Trigonal HgAlN3O6 from first principles

This crystal was built from CdTlN3O6 (R3) by replacing Cd by Hg, then replacing Tl by Al.

How was it computed?
HSE06: hybrid DFT (VASP), gave the structure
r2SCAN: meta-GGA DFT (VASP), relaxed for itself
MACE-MPA-0: machine-learned potential, relaxed for itself

Computing times, on virtual CPUs of a shared AMD EPYC server
Method | k-points | One run
HSE06 (VASP) | 3×3×3 | 5.2 min on 12 CPUs
r2SCAN (VASP) | 5×5×5 | 3.6 min on 2 CPUs
MACE-MPA-0 | n/a | under 1 s on 1 CPU
One run is the wall time to compute the 11-atom cell from scratch, at fixed geometry with those k-points, plus any analysis of its bands, orbitals and charges, which differs between methods. Semilocal runs correct the energies, forces and stresses of HSE06 (VASP) for a coarse k-mesh, and a single run's time leaves them out.

An atom moved by 4.1 Å as the cell relaxed, so its bonds may not be those that it was built with. The cell's proportions changed by 52% as it relaxed. Spin-orbit coupling is left out of the properties listed below, though the crystal holds Hg. The HSE06 k-mesh is coarse, which can put its gap about 0.05 eV off.

Where are the atoms?
The crystal is trigonal (R3). Its primitive cell in POSCAR format:
HgAlN3O6
1.0
3.8321 2.2124 4.8042
-3.8321 2.2124 4.8042
0 -4.4249 4.8042
N O Hg Al
3 6 1 1
Direct
0.3463 0.0375 0.6925
0.6925 0.3463 0.0375
0.0375 0.6925 0.3463
0.2701 0.2345 0.6572
0.6572 0.2701 0.2345
0.2345 0.6572 0.2701
0.6871 0.5608 0.9815
0.9815 0.6871 0.5608
0.5608 0.9815 0.6871
0.5226 0.5226 0.5226
0.6954 0.6954 0.6954

What does the calculation predict?
Property | HSE06 | r2SCAN | MACE-MPA-0
Band gap (eV) | 4.20 | 2.83 | n/a
Formation energy (eV/atom) | −0.487 | −0.518 | −0.644
Volume per atom (Å³) | 22.22 | 19.39 | 24.53
Bulk modulus (GPa) | n/a | n/a | 8

In HSE06 the gap is indirect; the conduction edge is mainly N p and O p. mBJ in the program VASP has no result, as it failed a test of convergence. The Bethe-Salpeter method HSE06+BSE in the program VASP has no result, as its attraction between an electron and a hole came out nearly as large as the gap, or larger.

What is known of its stability?
At 0 K, MACE-MPA-0 finds no imaginary vibration at the zone centre.